BAl2PSb2 (Imm2)

This crystal was built from GaAl2PSb2 (Imm2; itself made from AlSb by substitution) by replacing Ga by In, then replacing In by B.

We optimised the atoms and lattice with plane-wave r2SCAN in our DFT code, keeping the symmetry. For comparison we relaxed it with PBEsol (our DFT code) and the machine-learned potential PET-OMat-S.

Computing times, on virtual CPUs of a shared AMD EPYC server
Method | k-points | One run
r2SCAN (our DFT code) | 6×6×6 | 52 s on 1 CPU
r2SCAN (VASP) | 6×6×6 | not given
PBEsol (our DFT code) | 6×6×6 | 32 s on 1 CPU
rSCAN (GPAW) | 6×6×6 | not given
mTASK (VASP) | 6×6×6 | not given
HSE06 (our DFT code) | 6×6×6 | 2.2 min on 2 CPUs
PET-OMat-S | n/a | under 1 s on 1 CPU
One run is the wall time to compute the 6-atom cell from scratch, at fixed geometry with those k-points, plus any analysis of its bands, orbitals and charges, which differs between methods.

The formation energy's elemental references include orthorhombic P. The hardness isn't simulated, but is estimated as 0.151 times the shear modulus, by Teter's empirical rule. In tests on known covalent crystals, that was typically within 20% of the measured hardness, and at times 50% off. It leaves out the hardening of real samples by alloying, dopants and other defects.

Formation energy (eV/atom): r2SCAN gives 0.003, PBEsol gives 0.090, PET-OMat-S gives 0.074
Volume per atom (Å³): r2SCAN gives 22.38, PBEsol gives 21.93, PET-OMat-S gives 22.75
Bulk modulus (GPa): PBEsol gives 72, PET-OMat-S gives 67
Vickers hardness estimate (GPa): PBEsol gives 5.8, PET-OMat-S gives 5.5
Shear modulus (GPa): PBEsol gives 38, PET-OMat-S gives 37
Debye temperature from elasticity (K): PBEsol gives 354, PET-OMat-S gives 348

It has no band gap in r2SCAN. It has none in HSE06 either.

At 0 K, PBEsol finds no imaginary vibration at the zone centre.

The crystal is orthorhombic (Imm2). Its primitive cell in POSCAR format:
BAl2PSb2
1.0
3.9076 0 0
0 0 5.7152
1.9538 -6.0131 2.8576
Al P B Sb
2 1 1 2
Direct
0.6486 0.6257 0.7029
0.3514 0.3286 0.2971
0.5 0.2058 0
0 0.0273 0
0.8494 0.6308 0.3012
0.1506 0.9319 0.6988